Relaxed structures: Cs2K4I5Br

Shear strain was applied to Cs2K4I5Br between [001] and [010]. The strain is the decrease of the right angle between them, in hundredths of a radian. Indices refer to the conventional cell of the ordered crystal (Amm2). On the tetragonal axes of the simpler crystal in which I and Br aren't told apart, [001] is of the type <001> and [010] is of the type <110>. Only the atoms relaxed in the strained cells.

Cs2K4I5Br (Amm2), relaxed in HISS+SOC (our DFT code) (doubtful: the cell's symmetry or starting geometry may have kept it from a lower structure):
{"group": "Amm2", "cell": {"a": 7.365, "b": 7.365, "c": 21.718}, "sites": [["Br", "2a", 0, 0, 0.1729], ["Cs", "2a", 0, 0, 0.0078], ["Cs", "2b", 0.5, 0, 0.4982], ["I", "2a", 0, 0, 0.4996], ["I", "2a", 0, 0, 0.8297], ["I", "2b", 0.5, 0, 0.0009], ["I", "2b", 0.5, 0, 0.3256], ["I", "2b", 0.5, 0, 0.6722], ["K", "2a", 0, 0, 0.3244], ["K", "2a", 0, 0, 0.6684], ["K", "2b", 0.5, 0, 0.1667], ["K", "2b", 0.5, 0, 0.8335]]}

Cs2K4I5Br (Amm2), +1.8% shear strain between [001] and [010], relaxed in PBEsol (CP2K):
{"group": "Pm", "cell": {"a": 7.291, "b": 7.292, "c": 11.277, "beta": 107.83}, "sites": [["Br", "1a", 0.1785, 0, 0.3475], ["Cs", "1a", 0.0071, 0, 0.016], ["Cs", "1b", 0.4989, 0.5, 0.9961], ["I", "1a", 0.4981, 0, 0.9972], ["I", "1a", 0.8285, 0, 0.6591], ["I", "1b", 0.001, 0.5, 0.0004], ["I", "1b", 0.3242, 0.5, 0.6499], ["I", "1b", 0.6741, 0.5, 0.3453], ["K", "1a", 0.3249, 0, 0.6518], ["K", "1a", 0.6639, 0, 0.337], ["K", "1b", 0.1675, 0.5, 0.3328], ["K", "1b", 0.8333, 0.5, 0.6669]]}

Cs2K4I5Br (Amm2), +3.6% shear strain between [001] and [010], relaxed in HSE06 (our DFT code):
{"group": "Pm", "cell": {"a": 7.402, "b": 7.4, "c": 11.398, "beta": 106.87}, "sites": [["Br", "1a", 0.811, 0, 0.6536], ["Cs", "1a", 0.9937, 0, 0.9842], ["Cs", "1b", 0.5, 0.5, 0.0038], ["I", "1a", 0.1721, 0, 0.3413], ["I", "1a", 0.501, 0, 0.0003], ["I", "1b", 0.3245, 0.5, 0.6556], ["I", "1b", 0.6756, 0.5, 0.3492], ["I", "1b", 0.9974, 0.5, 0.9982], ["K", "1a", 0.3505, 0, 0.6627], ["K", "1a", 0.6772, 0, 0.351], ["K", "1b", 0.1665, 0.5, 0.3337], ["K", "1b", 0.8305, 0.5, 0.6662]]}

Cs2K4I5Br (Amm2), +3.6% shear strain between [001] and [010], relaxed in r2SCAN (our DFT code):
{"group": "Pm", "cell": {"a": 7.36, "b": 7.36, "c": 11.333, "beta": 106.87}, "sites": [["Br", "1a", 0.814, 0, 0.6525], ["Cs", "1a", 0.9935, 0, 0.9833], ["Cs", "1b", 0.4999, 0.5, 0.0042], ["I", "1a", 0.1727, 0, 0.3409], ["I", "1a", 0.5019, 0, 0.002], ["I", "1b", 0.3243, 0.5, 0.6554], ["I", "1b", 0.6766, 0.5, 0.35], ["I", "1b", 0.9975, 0.5, 0.9989], ["K", "1a", 0.3448, 0, 0.6632], ["K", "1a", 0.6768, 0, 0.3494], ["K", "1b", 0.167, 0.5, 0.3331], ["K", "1b", 0.8308, 0.5, 0.6672]]}

Cs2K4I5Br (Amm2), +3.6% shear strain between [001] and [010], relaxed in HISS+SOC (our DFT code):
{"group": "Pm", "cell": {"a": 7.366, "b": 7.365, "c": 11.342, "beta": 106.87}, "sites": [["Br", "1a", 0.8116, 0, 0.654], ["Cs", "1a", 0.9935, 0, 0.984], ["Cs", "1b", 0.5, 0.5, 0.0037], ["I", "1a", 0.1718, 0, 0.3406], ["I", "1a", 0.5012, 0, 0.0011], ["I", "1b", 0.3249, 0.5, 0.6558], ["I", "1b", 0.6754, 0.5, 0.3489], ["I", "1b", 0.9975, 0.5, 0.9982], ["K", "1a", 0.3497, 0, 0.6631], ["K", "1a", 0.6771, 0, 0.3508], ["K", "1b", 0.1664, 0.5, 0.3332], ["K", "1b", 0.8308, 0.5, 0.6666]]}

Cs2K4I5Br (Amm2), +3.6% shear strain between [001] and [010], relaxed in PBEsol (CP2K):
{"group": "Pm", "cell": {"a": 7.292, "b": 7.292, "c": 11.216, "beta": 106.89}, "sites": [["Br", "1a", 0.1828, 0, 0.3476], ["Cs", "1a", 0.006, 0, 0.0162], ["Cs", "1b", 0.5001, 0.5, 0.996], ["I", "1a", 0.4973, 0, 0.9972], ["I", "1a", 0.8274, 0, 0.6592], ["I", "1b", 0.0021, 0.5, 0.0003], ["I", "1b", 0.3236, 0.5, 0.6498], ["I", "1b", 0.6755, 0.5, 0.3451], ["K", "1a", 0.3239, 0, 0.652], ["K", "1a", 0.6594, 0, 0.337], ["K", "1b", 0.1686, 0.5, 0.3328], ["K", "1b", 0.8332, 0.5, 0.6668]]}

Cs2K4I5Br (Amm2), +5.4% shear strain between [001] and [010], relaxed in HSE06 (our DFT code):
{"group": "Pm", "cell": {"a": 7.403, "b": 7.4, "c": 11.336, "beta": 105.94}, "sites": [["Br", "1a", 0.8105, 0, 0.6536], ["Cs", "1a", 0.9939, 0, 0.984], ["Cs", "1b", 0.4993, 0.5, 0.0039], ["I", "1a", 0.173, 0, 0.3412], ["I", "1a", 0.5011, 0, 0.0005], ["I", "1b", 0.3238, 0.5, 0.6558], ["I", "1b", 0.676, 0.5, 0.3491], ["I", "1b", 0.9968, 0.5, 0.9982], ["K", "1a", 0.351, 0, 0.6627], ["K", "1a", 0.6779, 0, 0.3507], ["K", "1b", 0.1665, 0.5, 0.3338], ["K", "1b", 0.83, 0.5, 0.6663]]}

Cs2K4I5Br (Amm2), +5.4% shear strain between [001] and [010], relaxed in PBEsol (our DFT code):
{"group": "Pm", "cell": {"a": 7.255, "b": 7.253, "c": 11.11, "beta": 105.93}, "sites": [["Br", "1a", 0.8136, 0, 0.6538], ["Cs", "1a", 0.9935, 0, 0.9835], ["Cs", "1b", 0.499, 0.5, 0.0039], ["I", "1a", 0.1731, 0, 0.3399], ["I", "1a", 0.5018, 0, 0.0025], ["I", "1b", 0.3244, 0.5, 0.6559], ["I", "1b", 0.6761, 0.5, 0.3489], ["I", "1b", 0.9968, 0.5, 0.9989], ["K", "1a", 0.3468, 0, 0.6634], ["K", "1a", 0.6775, 0, 0.3493], ["K", "1b", 0.167, 0.5, 0.3328], ["K", "1b", 0.8305, 0.5, 0.6671]]}

Cs2K4I5Br (Amm2), +5.4% shear strain between [001] and [010], relaxed in r2SCAN (our DFT code):
{"group": "Pm", "cell": {"a": 7.362, "b": 7.36, "c": 11.272, "beta": 105.94}, "sites": [["Br", "1a", 0.8129, 0, 0.6527], ["Cs", "1a", 0.9944, 0, 0.9831], ["Cs", "1b", 0.499, 0.5, 0.0042], ["I", "1a", 0.1734, 0, 0.3407], ["I", "1a", 0.5028, 0, 0.0021], ["I", "1b", 0.3235, 0.5, 0.6556], ["I", "1b", 0.6766, 0.5, 0.3498], ["I", "1b", 0.9966, 0.5, 0.999], ["K", "1a", 0.3464, 0, 0.6632], ["K", "1a", 0.6774, 0, 0.3492], ["K", "1b", 0.1669, 0.5, 0.3331], ["K", "1b", 0.8301, 0.5, 0.6672]]}

Cs2K4I5Br (Amm2), +5.4% shear strain between [001] and [010], relaxed in HISS+SOC (our DFT code):
{"group": "Pm", "cell": {"a": 7.367, "b": 7.365, "c": 11.281, "beta": 105.94}, "sites": [["Br", "1a", 0.8106, 0, 0.654], ["Cs", "1a", 0.9936, 0, 0.9839], ["Cs", "1b", 0.4993, 0.5, 0.0038], ["I", "1a", 0.1729, 0, 0.3406], ["I", "1a", 0.5012, 0, 0.0012], ["I", "1b", 0.3242, 0.5, 0.656], ["I", "1b", 0.6759, 0.5, 0.3488], ["I", "1b", 0.9969, 0.5, 0.9983], ["K", "1a", 0.3507, 0, 0.663], ["K", "1a", 0.6778, 0, 0.3505], ["K", "1b", 0.1666, 0.5, 0.3333], ["K", "1b", 0.8302, 0.5, 0.6666]]}
